Relaxed structures: Au3Bi

Films of Au3Bi were cut with (001) or (100) faces. Each has the bulk's composition, and bare surfaces. The in-plane lattice was held at the bulk's, and all atoms relaxed.

Au3Bi (Pmmn), relaxed in PBE (GPAW):
{"group": "Pmmn", "origin": 2, "cell": {"a": 4.672, "b": 5.997, "c": 6.151}, "sites": [["Au", "2b", 0.25, 0.75, 0.2676], ["Au", "4e", 0.25, 0.5035, 0.8539], ["Bi", "2a", 0.25, 0.25, 0.3895]]}

The (001) surface of Au3Bi (Pmmn), 12.3 Å film, relaxed in PBE (GPAW):
16
Lattice="4.672 0 0 0 5.9967 0 0 0 23.9883" pbc="T T F"
Bi 0 0 6.765
Au 0 2.998 7.393
Au 2.336 1.474 7.907
Au 2.336 4.523 7.907
Au 0 1.499 9.845
Au 0 4.498 9.845
Au 2.336 0 10.545
Bi 2.336 2.998 11.271
Bi 0 0 12.717
Au 0 2.998 13.444
Au 2.336 1.5 14.144
Au 2.336 4.497 14.144
Au 0 1.525 16.081
Au 0 4.472 16.081
Au 2.336 0 16.595
Bi 2.336 2.998 17.223

The (100) surface of Au3Bi (Pmmn), 11.6 Å film, relaxed in PBE (GPAW) (doubtful):
20
Lattice="5.9967 0 0 0 6.1526 0 0 0 22.293" pbc="T T F"
Au 1.471 0.935 6.504
Au 4.525 0.935 6.504
Au 0 4.655 6.51
Bi 2.998 3.653 6.569
Au 2.998 1.688 8.816
Bi 0 2.41 8.836
Au 1.567 5.202 8.854
Au 4.43 5.202 8.854
Au 1.483 0.88 11.147
Au 4.514 0.88 11.147
Bi 2.998 3.694 11.147
Au 0 4.461 11.147
Au 1.567 5.202 13.439
Au 4.43 5.202 13.439
Au 2.998 1.688 13.477
Bi 0 2.41 13.457
Bi 2.998 3.653 15.724
Au 1.471 0.935 15.789
Au 4.525 0.935 15.789
Au 0 4.655 15.784
